Trigonal GaAl2PN2 from first principles

GaAl2PN2 was modelled from GaAl2PAs2 (P3m1; itself made from AlAs by substitution) by replacing As by N.

How was it computed?
Structure relaxed by PBEsol in the program VASP. Relaxed separately: the machine-learned potential PET-OMAD-S.

Computing times, on virtual CPUs of a shared server
Method | k-points | Work | Runs | Total CPU time
PBEsol (VASP) | 11×11×4 or 13×13×5 | 4 cells of 6 atoms, relaxed, some with phonons, elastic constants and thermal conductivity | 308 | 29 h
PET-OMAD-S | n/a | 4 cells of 6 atoms, relaxed, some with phonons and elastic constants | 115 | 0.5 min
This crystal was computed as one of a series. A total includes any relaxation, mostly from another method's geometry, and further runs for band edges, spin states, other properties or references, whose cells and meshes can differ. Some of those runs can use other programs or methods.

The formation energy's elemental references include orthorhombic P. The hardness isn't simulated, but is estimated as 0.151 times the shear modulus, by Teter's empirical rule. In tests on known covalent crystals, that was typically within 20% of the measured hardness, and at times 50% off. It leaves out the hardening of real samples by alloying, dopants and other defects. The density of states is a broadened average over interpolated bands, and can be 20% or more from the value at the Fermi level itself.

What does the calculation predict?
Formation energy (eV/atom): PBEsol gives −0.632, PET-OMAD-S gives −0.640
Volume per atom (Å³): PBEsol gives 13.61, PET-OMAD-S gives 13.60
Bulk modulus (GPa): PBEsol gives 130, PET-OMAD-S gives 132
Vickers hardness estimate (GPa): PBEsol gives 8.7, PET-OMAD-S gives 9.8
Density of states at E_F (states/eV per atom): PBEsol gives 0.10
Shear modulus (GPa): PBEsol gives 58, PET-OMAD-S gives 65
Debye temperature from elasticity (K): PBEsol gives 549, PET-OMAD-S gives 580

It has no band gap in PBEsol.

What is known of its stability?
At 0 K, PBEsol finds no imaginary vibration at the zone centre.

Where are the atoms?
Trigonal, P3m1 (No. 156), with a = 3.335 Å, c = 8.478 Å
Al 1a (0, 0, 0.036), 1b (1/3, 2/3, 0.624)
P 1a (0, 0, 0.759)
Ga 1c (2/3, 1/3, 0.331)
N 1c (2/3, 1/3, 0.099), 1b (1/3, 2/3, 0.402)